Relaxed structures: Zr5Si4

One point defect at a time was put into Zr5Si4: Si vacancy (8-fold site); Zr vacancy (7-fold site). The perfect cell has 36 atoms. Its lattice was held, and the atoms relaxed.

Zr5Si4 (P63/mcm), relaxed in r2SCAN:
{"group": "P6_3/mcm", "cell": {"a": 8.224, "c": 5.648}, "sites": [["Si", "2b", 0, 0, 0], ["Si", "6g", 0, 0.3926, 0.25], ["Zr", "4d", "1/3", "2/3", 0], ["Zr", "6g", 0, 0.2699, 0.75]]}

Zr5Si4 (P63/mcm), relaxed in PBEsol:
{"group": "P6_3/mcm", "cell": {"a": 8.152, "c": 5.593}, "sites": [["Si", "2b", 0, 0, 0], ["Si", "6g", 0, 0.3911, 0.75], ["Zr", "4d", "1/3", "2/3", 0], ["Zr", "6g", 0, 0.271, 0.25]]}

Zr5Si4 (P63/mcm), relaxed in r2SCAN+D3(BJ)-ATM:
{"group": "P6_3/mcm", "cell": {"a": 8.196, "c": 5.625}, "sites": [["Si", "2b", 0, 0, 0], ["Si", "6g", 0, 0.3922, 0.75], ["Zr", "4d", "1/3", "2/3", 0], ["Zr", "6g", 0, 0.2702, 0.25]]}

A neutral Si vacancy (8-fold site) in Zr5Si4 (P63/mcm), 36-atom cell, relaxed in r2SCAN:
{"group": "P-31m", "cell": {"a": 8.224, "c": 11.297}, "sites": [["Si", "1b", 0, 0, 0.5], ["Si", "2e", 0, 0, 0.2536], ["Si", "6k", 0, 0.3897, 0.8759], ["Si", "6k", 0, 0.3915, 0.3731], ["Zr", "2c", "1/3", "2/3", 0], ["Zr", "2d", "1/3", "2/3", 0.5], ["Zr", "4h", "1/3", "2/3", 0.2488], ["Zr", "6k", 0, 0.2639, 0.123], ["Zr", "6k", 0, 0.2716, 0.6225]]}

A neutral Si vacancy (8-fold site) in Zr5Si4 (P63/mcm), 36-atom cell, relaxed in PBEsol:
{"group": "P-31m", "cell": {"a": 8.152, "c": 11.186}, "sites": [["Si", "1b", 0, 0, 0.5], ["Si", "2e", 0, 0, 0.2533], ["Si", "6k", 0, 0.3893, 0.8754], ["Si", "6k", 0, 0.39, 0.3726], ["Zr", "2c", "1/3", "2/3", 0], ["Zr", "2d", "1/3", "2/3", 0.5], ["Zr", "4h", "1/3", "2/3", 0.2488], ["Zr", "6k", 0, 0.2642, 0.122], ["Zr", "6k", 0, 0.2726, 0.6226]]}

A neutral Si vacancy (8-fold site) in Zr5Si4 (P63/mcm), 36-atom cell, relaxed in r2SCAN+D3(BJ)-ATM:
{"group": "P-31m", "cell": {"a": 8.196, "c": 11.25}, "sites": [["Si", "1b", 0, 0, 0.5], ["Si", "2e", 0, 0, 0.2538], ["Si", "6k", 0, 0.3898, 0.8758], ["Si", "6k", 0, 0.3911, 0.373], ["Zr", "2c", "1/3", "2/3", 0], ["Zr", "2d", "1/3", "2/3", 0.5], ["Zr", "4h", "1/3", "2/3", 0.2488], ["Zr", "6k", 0, 0.2637, 0.1228], ["Zr", "6k", 0, 0.2719, 0.6224]]}

A neutral Zr vacancy (7-fold site) in Zr5Si4 (P63/mcm), 36-atom cell, relaxed in r2SCAN:
{"group": "Amm2", "cell": {"a": 11.297, "b": 14.244, "c": 8.224}, "sites": [["Si", "2a", 0, 0, 0.384], ["Si", "2b", 0.5, 0, 0.3969], ["Si", "4c", 0.1089, 0, 0.9628], ["Si", "4c", 0.2631, 0, 0.6058], ["Si", "4c", 0.3831, 0, 0.0046], ["Si", "4d", 0, 0.1961, 0.8085], ["Si", "4e", 0.5, 0.1948, 0.8075], ["Si", "8f", 0.2487, 0.196, 0.2006], ["Zr", "2b", 0.5, 0, 0.7297], ["Zr", "4c", 0.2419, 0, 0.2594], ["Zr", "4d", 0, 0.1328, 0.1331], ["Zr", "4e", 0.5, 0.1371, 0.1421], ["Zr", "8f", 0.1243, 0.1636, 0.5025], ["Zr", "8f", 0.2541, 0.1335, 0.8724], ["Zr", "8f", 0.374, 0.1673, 0.5027]]}

A neutral Zr vacancy (7-fold site) in Zr5Si4 (P63/mcm), 36-atom cell, relaxed in PBEsol:
{"group": "Amm2", "cell": {"a": 11.186, "b": 14.119, "c": 8.152}, "sites": [["Si", "2a", 0, 0, 0.6116], ["Si", "2b", 0.5, 0, 0.6056], ["Si", "4c", 0.1095, 0, 0.0402], ["Si", "4c", 0.2593, 0, 0.3913], ["Si", "4c", 0.3821, 0, 0.9957], ["Si", "4d", 0, 0.1934, 0.191], ["Si", "4e", 0.5, 0.1943, 0.1918], ["Si", "8f", 0.2489, 0.1952, 0.8002], ["Zr", "2b", 0.5, 0, 0.2711], ["Zr", "4c", 0.2415, 0, 0.7396], ["Zr", "4d", 0, 0.1326, 0.8647], ["Zr", "4e", 0.5, 0.1375, 0.8579], ["Zr", "8f", 0.1242, 0.1654, 0.4982], ["Zr", "8f", 0.2545, 0.1347, 0.1287], ["Zr", "8f", 0.3741, 0.1665, 0.4971]]}

A neutral Zr vacancy (7-fold site) in Zr5Si4 (P63/mcm), 36-atom cell, relaxed in r2SCAN+D3(BJ)-ATM:
{"group": "Amm2", "cell": {"a": 11.25, "b": 14.196, "c": 8.196}, "sites": [["Si", "2a", 0, 0, 0.6036], ["Si", "2b", 0.5, 0, 0.6158], ["Si", "4c", 0.1169, 0, 0.9954], ["Si", "4c", 0.2375, 0, 0.3935], ["Si", "4c", 0.3912, 0, 0.038], ["Si", "4d", 0, 0.1946, 0.1923], ["Si", "4e", 0.5, 0.1954, 0.1914], ["Si", "8f", 0.2513, 0.1959, 0.7996], ["Zr", "2a", 0, 0, 0.2706], ["Zr", "4c", 0.2581, 0, 0.7404], ["Zr", "4d", 0, 0.1373, 0.8577], ["Zr", "4e", 0.5, 0.1329, 0.8666], ["Zr", "8f", 0.126, 0.1672, 0.4974], ["Zr", "8f", 0.2458, 0.1338, 0.1279], ["Zr", "8f", 0.3757, 0.1636, 0.4973]]}
